Relaxed structures: WB

In WB, every B atom was replaced by C, Al or Ga. Each began in the structure of WB, and the atoms and the lattice relaxed within its symmetry.

WB (Cmcm), relaxed in mBEEF (VASP):
{"group": "Cmcm", "cell": {"a": 3.146, "b": 8.409, "c": 3.062}, "sites": [["B", "4c", 0, 0.4399, 0.75], ["W", "4c", 0, 0.1456, 0.75]]}

WC (Cmcm), relaxed in PBEsol (our DFT code):
{"group": "Cmcm", "cell": {"a": 3.017, "b": 9.808, "c": 2.973}, "sites": [["C", "4c", 0, 0.369, 0.75], ["W", "4c", 0, 0.1475, 0.75]]}

WC (Cmcm), relaxed in LDA (VASP):
{"group": "Cmcm", "cell": {"a": 3.011, "b": 9.733, "c": 2.967}, "sites": [["C", "4c", 0, 0.3691, 0.75], ["W", "4c", 0, 0.1468, 0.75]]}

WC (Cmcm), relaxed in r2SCAN (our DFT code):
{"group": "Cmcm", "cell": {"a": 3.02, "b": 10.125, "c": 2.977}, "sites": [["C", "4c", 0, 0.3668, 0.75], ["W", "4c", 0, 0.1511, 0.75]]}

WC (Cmcm), relaxed in mBEEF (VASP):
{"group": "Cmcm", "cell": {"a": 2.992, "b": 10.203, "c": 2.953}, "sites": [["C", "4c", 0, 0.3679, 0.75], ["W", "4c", 0, 0.1528, 0.75]]}

WC (Cmcm), relaxed in HSE06 (our DFT code):
{"group": "Cmcm", "cell": {"a": 3.016, "b": 10.026, "c": 2.961}, "sites": [["C", "4c", 0, 0.367, 0.75], ["W", "4c", 0, 0.1503, 0.75]]}

WAl (Cmcm), unstable to distortion according to a learned potential, relaxed in PBEsol (our DFT code):
{"group": "Cmcm", "cell": {"a": 2.691, "b": 10.167, "c": 4.395}, "sites": [["Al", "4c", 0, 0.4344, 0.25], ["W", "4c", 0, 0.1767, 0.25]]}

WAl (Cmcm), unstable to distortion according to a learned potential, relaxed in LDA (VASP):
{"group": "Cmcm", "cell": {"a": 2.683, "b": 10.097, "c": 4.371}, "sites": [["Al", "4c", 0, 0.4341, 0.25], ["W", "4c", 0, 0.1761, 0.25]]}

WAl (Cmcm), unstable to distortion according to a learned potential, relaxed in r2SCAN (our DFT code):
{"group": "Cmcm", "cell": {"a": 2.692, "b": 10.199, "c": 4.414}, "sites": [["Al", "4c", 0, 0.4349, 0.25], ["W", "4c", 0, 0.1768, 0.25]]}

WAl (Cmcm), unstable to distortion according to a learned potential, relaxed in mBEEF (VASP):
{"group": "Cmcm", "cell": {"a": 2.675, "b": 10.123, "c": 4.379}, "sites": [["Al", "4c", 0, 0.4342, 0.25], ["W", "4c", 0, 0.1768, 0.25]]}

WAl (Cmcm), unstable to distortion according to a learned potential, relaxed in HSE06 (our DFT code):
{"group": "Cmcm", "cell": {"a": 2.683, "b": 10.211, "c": 4.404}, "sites": [["Al", "4c", 0, 0.4356, 0.25], ["W", "4c", 0, 0.1774, 0.25]]}

WGa (Cmcm), unstable to distortion according to a learned potential, relaxed in PBEsol (our DFT code):
{"group": "Cmcm", "cell": {"a": 2.686, "b": 10.094, "c": 4.42}, "sites": [["Ga", "4c", 0, 0.436, 0.25], ["W", "4c", 0, 0.1797, 0.25]]}

WGa (Cmcm), unstable to distortion according to a learned potential, relaxed in LDA (VASP):
{"group": "Cmcm", "cell": {"a": 2.676, "b": 10.021, "c": 4.388}, "sites": [["Ga", "4c", 0, 0.4358, 0.25], ["W", "4c", 0, 0.1791, 0.25]]}

WGa (Cmcm), unstable to distortion according to a learned potential, relaxed in r2SCAN (our DFT code):
{"group": "Cmcm", "cell": {"a": 2.693, "b": 10.111, "c": 4.446}, "sites": [["Ga", "4c", 0, 0.4363, 0.25], ["W", "4c", 0, 0.1796, 0.25]]}

WGa (Cmcm), unstable to distortion according to a learned potential, relaxed in mBEEF (VASP):
{"group": "Cmcm", "cell": {"a": 2.669, "b": 10.084, "c": 4.428}, "sites": [["Ga", "4c", 0, 0.4368, 0.25], ["W", "4c", 0, 0.1812, 0.25]]}

WGa (Cmcm), unstable to distortion according to a learned potential, relaxed in HSE06 (our DFT code):
{"group": "Cmcm", "cell": {"a": 2.682, "b": 10.13, "c": 4.469}, "sites": [["Ga", "4c", 0, 0.4371, 0.25], ["W", "4c", 0, 0.1804, 0.25]]}

WC (Cmcm), held on the lattice of WB, relaxed in PBEsol (our DFT code):
{"group": "Cmcm", "cell": {"a": 3.152, "b": 8.44, "c": 3.087}, "sites": [["C", "4c", 0, 0.3761, 0.75], ["W", "4c", 0, 0.1343, 0.75]]}

WC (Cmcm), held on the lattice of WB, relaxed in LDA (VASP):
{"group": "Cmcm", "cell": {"a": 3.14, "b": 8.423, "c": 3.072}, "sites": [["C", "4c", 0, 0.3759, 0.75], ["W", "4c", 0, 0.1342, 0.75]]}

WC (Cmcm), held on the lattice of WB, relaxed in r2SCAN (our DFT code):
{"group": "Cmcm", "cell": {"a": 3.161, "b": 8.45, "c": 3.098}, "sites": [["C", "4c", 0, 0.3736, 0.75], ["W", "4c", 0, 0.1333, 0.75]]}

WC (Cmcm), held on the lattice of WB, relaxed in mBEEF (VASP):
{"group": "Cmcm", "cell": {"a": 3.146, "b": 8.409, "c": 3.061}, "sites": [["C", "4c", 0, 0.3751, 0.75], ["W", "4c", 0, 0.1336, 0.75]]}

WC (Cmcm), held on the lattice of WB, relaxed in HSE06 (our DFT code):
{"group": "Cmcm", "cell": {"a": 3.154, "b": 8.428, "c": 3.092}, "sites": [["C", "4c", 0, 0.3743, 0.75], ["W", "4c", 0, 0.1339, 0.75]]}
